Relaxed structures: CsRbAuP

In CsRbAuP, a fraction x of the Au atoms was replaced by Ag. Every composition used one cell of 8 atoms with 2 of these sites, and the atoms and the lattice relaxed.

CsRbAuP (Ama2), relaxed in HSE06 (VASP):
{"group": "Ama2", "cell": {"a": 6.654, "b": 7.652, "c": 10.655}, "sites": [["Au", "4a", 0, 0, 0.3265], ["Cs", "4b", 0.25, 0.3534, 0.4992], ["P", "4b", 0.25, 0.274, 0.8329], ["Rb", "4b", 0.25, 0.3516, 0.1572]]}

CsRbAuP (Ama2), relaxed in PBEsol (VASP):
{"group": "Ama2", "cell": {"a": 6.429, "b": 7.584, "c": 10.492}, "sites": [["Au", "4a", 0, 0, 0.3258], ["Cs", "4b", 0.25, 0.3526, 0.4993], ["P", "4b", 0.25, 0.2675, 0.8333], ["Rb", "4b", 0.25, 0.3501, 0.1575]]}

CsRbAuP (Ama2), relaxed in BLYP (SIESTA):
{"group": "Ama2", "cell": {"a": 7.098, "b": 7.699, "c": 10.73}, "sites": [["Au", "4a", 0, 0, 0.3266], ["Cs", "4b", 0.25, 0.3516, 0.5011], ["P", "4b", 0.25, 0.2746, 0.8337], ["Rb", "4b", 0.25, 0.3522, 0.1545]]}

Cs2Rb2AgAuP2 (C2), relaxed in PBEsol (VASP):
{"group": "C2", "cell": {"a": 7.761, "b": 10.513, "c": 6.236, "beta": 90.19}, "sites": [["Ag", "2a", 0, 0.3271, 0], ["Au", "2b", 0, 0.3255, 0.5], ["Cs", "4c", 0.1441, 0.999, 0.7495], ["P", "4c", 0.2361, 0.3328, 0.7473], ["Rb", "4c", 0.1469, 0.6578, 0.7468]]}

Cs2Rb2AgAuP2 (C2), relaxed in r2SCAN (VASP):
{"group": "C2", "cell": {"a": 7.835, "b": 10.657, "c": 6.374, "beta": 90.23}, "sites": [["Ag", "2a", 0, 0.3271, 0], ["Au", "2b", 0, 0.3254, 0.5], ["Cs", "4c", 0.1449, 0.9988, 0.7496], ["P", "4c", 0.2328, 0.3325, 0.7468], ["Rb", "4c", 0.147, 0.6584, 0.746]]}

Cs2Rb2AgAuP2 (C2), relaxed in BLYP (SIESTA):
{"group": "C2", "cell": {"a": 7.972, "b": 10.753, "c": 6.778, "beta": 90.05}, "sites": [["Ag", "2a", 0, 0.3275, 0], ["Au", "2b", 0, 0.3271, 0.5], ["Cs", "4c", 0.1453, 0.0002, 0.7488], ["P", "4c", 0.2319, 0.3335, 0.7477], ["Rb", "4c", 0.1454, 0.6549, 0.7453]]}

CsRbAgP (Ama2), relaxed in PBEsol (VASP):
{"group": "Ama2", "cell": {"a": 6.154, "b": 7.875, "c": 10.541}, "sites": [["Ag", "4a", 0, 0, 0.3269], ["Cs", "4b", 0.25, 0.3581, 0.4986], ["P", "4b", 0.25, 0.2624, 0.8324], ["Rb", "4b", 0.25, 0.3555, 0.1581]]}

CsRbAgP (Ama2), relaxed in r2SCAN (VASP):
{"group": "Ama2", "cell": {"a": 6.271, "b": 7.973, "c": 10.688}, "sites": [["Ag", "4a", 0, 0, 0.3267], ["Cs", "4b", 0.25, 0.3574, 0.4984], ["P", "4b", 0.25, 0.2649, 0.832], ["Rb", "4b", 0.25, 0.3559, 0.1587]]}

CsRbAgP (Ama2), relaxed in BLYP (SIESTA):
{"group": "Ama2", "cell": {"a": 6.602, "b": 8.168, "c": 10.799}, "sites": [["Ag", "4a", 0, 0, 0.3276], ["Cs", "4b", 0.25, 0.3565, 0.4994], ["P", "4b", 0.25, 0.2654, 0.8331], ["Rb", "4b", 0.25, 0.3561, 0.1558]]}
